Relaxed structures: Cd2SnGeO6

Biaxial strain was applied to Cd2SnGeO6 in the (0001) plane. Positive strain is tensile. The atoms and the rest of the lattice relaxed, so that the only stress is the imposed one.

Cd2SnGeO6 (R3), -1% biaxial strain in the (0001) plane, relaxed in PBE (VASP):
{"group": "R3", "cell": {"a": 5.429, "c": 13.816}, "sites": [["Cd", "3a", 0, 0, 0.2673], ["Cd", "3a", 0, 0, 0.766], ["Ge", "3a", 0, 0, 0.0003], ["O", "9b", 0.0069, 0.6001, 0.7409], ["O", "9b", 0.0806, 0.3569, 0.58], ["Sn", "3a", 0, 0, 0.5012]]}

Cd2SnGeO6 (R3), -0.5% biaxial strain in the (0001) plane, relaxed in PBE (VASP):
{"group": "R3", "cell": {"a": 5.456, "c": 13.747}, "sites": [["Cd", "3a", 0, 0, 0.266], ["Cd", "3a", 0, 0, 0.7656], ["Ge", "3a", 0, 0, 0.0005], ["O", "9b", 0.0075, 0.6008, 0.7412], ["O", "9b", 0.0802, 0.3569, 0.58], ["Sn", "3a", 0, 0, 0.5013]]}

Cd2SnGeO6 (R3), +0.5% biaxial strain in the (0001) plane, relaxed in PBE (VASP):
{"group": "R3", "cell": {"a": 5.511, "c": 13.612}, "sites": [["Cd", "3a", 0, 0, 0.2352], ["Cd", "3a", 0, 0, 0.7369], ["Ge", "3a", 0, 0, 0.9992], ["O", "9b", 0.0235, 0.4128, 0.753], ["O", "9b", 0.0732, 0.7311, 0.5912], ["Sn", "3a", 0, 0, 0.4987]]}

Cd2SnGeO6 (R3), +1% biaxial strain in the (0001) plane, relaxed in PBE (VASP):
{"group": "R3", "cell": {"a": 5.538, "c": 13.543}, "sites": [["Cd", "3a", 0, 0, 0.2357], ["Cd", "3a", 0, 0, 0.7387], ["Ge", "3a", 0, 0, 0.9991], ["O", "9b", 0.0234, 0.4123, 0.7528], ["O", "9b", 0.0732, 0.7302, 0.5907], ["Sn", "3a", 0, 0, 0.4987]]}

Cd2SnGeO6 (R3), +1% biaxial strain in the (0001) plane, other dimensions held, relaxed in PBE (VASP):
{"group": "R3", "cell": {"a": 5.538, "c": 13.679}, "sites": [["Cd", "3a", 0, 0, 0.2647], ["Cd", "3a", 0, 0, 0.7662], ["Ge", "3a", 0, 0, 0.0009], ["O", "9b", 0.0082, 0.6023, 0.7415], ["O", "9b", 0.0793, 0.3574, 0.5798], ["Sn", "3a", 0, 0, 0.5015]]}
